Orthorhombic Ag2CdSnSe3Te from first principles

This crystal was built from Ag2HgSnSe3Te (Cm) by replacing Hg by Cd, then rearranging the Sn and Cd atoms into a pattern of space group Ama2.

Structure relaxed by r2SCAN in the program VASP. Also run on that structure: the hybrid HSE06 (VASP). Relaxed separately: PBEsol (VASP) and the machine-learned potential PET-OMat-S.

Computing times, on virtual CPUs of a shared Intel Xeon server
Method | k-points | One run
r2SCAN (VASP) | 4×4×4 | not given
r2SCAN (GPAW) | 4×4×4 | 7.6 min on 8 CPUs
PBEsol (VASP) | 4×4×4 | not given
HLE17 (VASP) | 4×4×4 | not given
HSE06 (VASP) | 4×4×4 | not given
PET-OMat-S | n/a | under 1 s on 1 CPU
One run is the wall time to compute the 16-atom cell from scratch, at fixed geometry with those k-points, plus any analysis of its bands, orbitals and charges, which differs between methods. HSE06 (VASP) takes its exact exchange from every second k-point along each axis.

HSE06 tends to make a metal's bands too wide and its moments too large, so a GGA is often nearer to measurement. The density of states is a broadened average over interpolated bands, and can be 20% or more from the value at the Fermi level itself.

data_Ag2CdSnSe3Te
_symmetry_space_group_name_H-M 'Ama2'
_symmetry_Int_Tables_number 40
_cell_length_a 8.696
_cell_length_b 8.659
_cell_length_c 12.567
_cell_angle_alpha 90
_cell_angle_beta 90
_cell_angle_gamma 90
loop_
_atom_site_label
_atom_site_fract_x
_atom_site_fract_y
_atom_site_fract_z
Se1 0.75 0.2489 0.1156
Se2 0 0 0.3661
Se3 0 0 0.8751
Ag1 0.5134 0.2444 0.2486
Sn1 0.75 0.0033 0.0029
Cd1 0.25 0.0118 0.4766
Te1 0.25 0.261 0.126

Method | Formation energy (eV/atom) | Volume per atom (Å³) | Bulk modulus (GPa) | Density of states within 0.4 eV of E_F (states/eV per atom)
r2SCAN | −0.316 | 29.57 | n/a | 0.30
HSE06 | n/a | n/a | n/a | 0.17
PBEsol | −0.207 | 28.64 | n/a | 0.32
PET-OMat-S | −0.276 | 30.53 | 40 | n/a

It has no band gap in r2SCAN, and the states at the Fermi level are mainly Se p and Ag d. It has none in HSE06 either.

At 0 K, PET-OMat-S finds no imaginary vibration at the zone centre. In r2SCAN another ordering, of space group Cm, lies 54 meV/atom lower.